Relaxed structures: ScZr

One point defect at a time was put into ScZr: Sc vacancy (site 2 of 5); Zr-on-Sc antisite (site 3 of 5); Zr vacancy (site 5 of 5). The perfect cell has 40 atoms. Its lattice was held, and the atoms relaxed.

ScZr (P3m1), relaxed in PBE (Quantum ESPRESSO):
{"group": "P3m1", "cell": {"a": 3.269, "c": 25.729}, "sites": [["Sc", "1a", 0, 0, 0.0522], ["Sc", "1a", 0, 0, 0.2507], ["Sc", "1a", 0, 0, 0.45], ["Sc", "1c", "2/3", "1/3", 0.7494], ["Sc", "1c", "2/3", "1/3", 0.9477], ["Zr", "1a", 0, 0, 0.6489], ["Zr", "1a", 0, 0, 0.8496], ["Zr", "1c", "2/3", "1/3", 0.1502], ["Zr", "1c", "2/3", "1/3", 0.3505], ["Zr", "1c", "2/3", "1/3", 0.5508]]}

A neutral Sc vacancy (site 2 of 5) in ScZr (P3m1), 40-atom cell, relaxed in PBE (Quantum ESPRESSO):
{"group": "P3m1", "cell": {"a": 6.539, "c": 25.729}, "sites": [["Sc", "1a", 0, 0, 0.0568], ["Sc", "1c", "2/3", "1/3", 0.5493], ["Sc", "1c", "2/3", "1/3", 0.7494], ["Sc", "1c", "2/3", "1/3", 0.9487], ["Sc", "3d", 0.003, 0.5015, 0.0537], ["Sc", "3d", 0.1668, 0.3335, 0.7492], ["Sc", "3d", 0.1669, 0.3338, 0.5489], ["Sc", "3d", 0.167, 0.334, 0.9487], ["Sc", "3d", 0.505, 0.0099, 0.2503], ["Zr", "1a", 0, 0, 0.4447], ["Zr", "1a", 0, 0, 0.6483], ["Zr", "1a", 0, 0, 0.8504], ["Zr", "1c", "2/3", "1/3", 0.1494], ["Zr", "1c", "2/3", "1/3", 0.3514], ["Zr", "3d", 0.0008, 0.5004, 0.8505], ["Zr", "3d", 0.0009, 0.5004, 0.649], ["Zr", "3d", 0.0037, 0.5018, 0.4483], ["Zr", "3d", 0.1658, 0.3317, 0.1519], ["Zr", "3d", 0.1664, 0.3329, 0.3498]]}

A neutral Zr-on-Sc antisite (site 3 of 5) in ScZr (P3m1), 40-atom cell, relaxed in PBE (Quantum ESPRESSO):
{"group": "P3m1", "cell": {"a": 6.539, "c": 25.729}, "sites": [["Sc", "1a", 0, 0, 0.7499], ["Sc", "1a", 0, 0, 0.9478], ["Sc", "1b", "1/3", "2/3", 0.0524], ["Sc", "1b", "1/3", "2/3", 0.2508], ["Sc", "3d", 0.0002, 0.5001, 0.7487], ["Sc", "3d", 0.0002, 0.5001, 0.9477], ["Sc", "3d", 0.3332, 0.1666, 0.0524], ["Sc", "3d", 0.3334, 0.1667, 0.2508], ["Sc", "3d", 0.5012, 0.0024, 0.5499], ["Zr", "1a", 0, 0, 0.1505], ["Zr", "1a", 0, 0, 0.3508], ["Zr", "1a", 0, 0, 0.5497], ["Zr", "1b", "1/3", "2/3", 0.4498], ["Zr", "1b", "1/3", "2/3", 0.6487], ["Zr", "1b", "1/3", "2/3", 0.8496], ["Zr", "3d", 0.0009, 0.5004, 0.3517], ["Zr", "3d", 0.3323, 0.1662, 0.6489], ["Zr", "3d", 0.3328, 0.1664, 0.4498], ["Zr", "3d", 0.3341, 0.167, 0.8495], ["Zr", "3d", 0.5001, 0.0001, 0.1506]]}

A neutral Zr vacancy (site 5 of 5) in ScZr (P3m1), 40-atom cell, relaxed in PBE (Quantum ESPRESSO):
{"group": "P3m1", "cell": {"a": 6.539, "c": 25.729}, "sites": [["Sc", "1a", 0, 0, 0.0464], ["Sc", "1a", 0, 0, 0.2495], ["Sc", "1c", "2/3", "1/3", 0.552], ["Sc", "1c", "2/3", "1/3", 0.7495], ["Sc", "1c", "2/3", "1/3", 0.9481], ["Sc", "3d", 0.0002, 0.5001, 0.2496], ["Sc", "3d", 0.0022, 0.5011, 0.0502], ["Sc", "3d", 0.1657, 0.3314, 0.7534], ["Sc", "3d", 0.1658, 0.3316, 0.9439], ["Sc", "3d", 0.1667, 0.3335, 0.5518], ["Zr", "1a", 0, 0, 0.4501], ["Zr", "1a", 0, 0, 0.6555], ["Zr", "1c", "2/3", "1/3", 0.1491], ["Zr", "1c", "2/3", "1/3", 0.3515], ["Zr", "3d", 0.0004, 0.5002, 0.45], ["Zr", "3d", 0.0051, 0.5026, 0.6517], ["Zr", "3d", 0.163, 0.326, 0.1481], ["Zr", "3d", 0.1667, 0.3334, 0.3511], ["Zr", "3d", 0.5092, 0.0184, 0.8498]]}
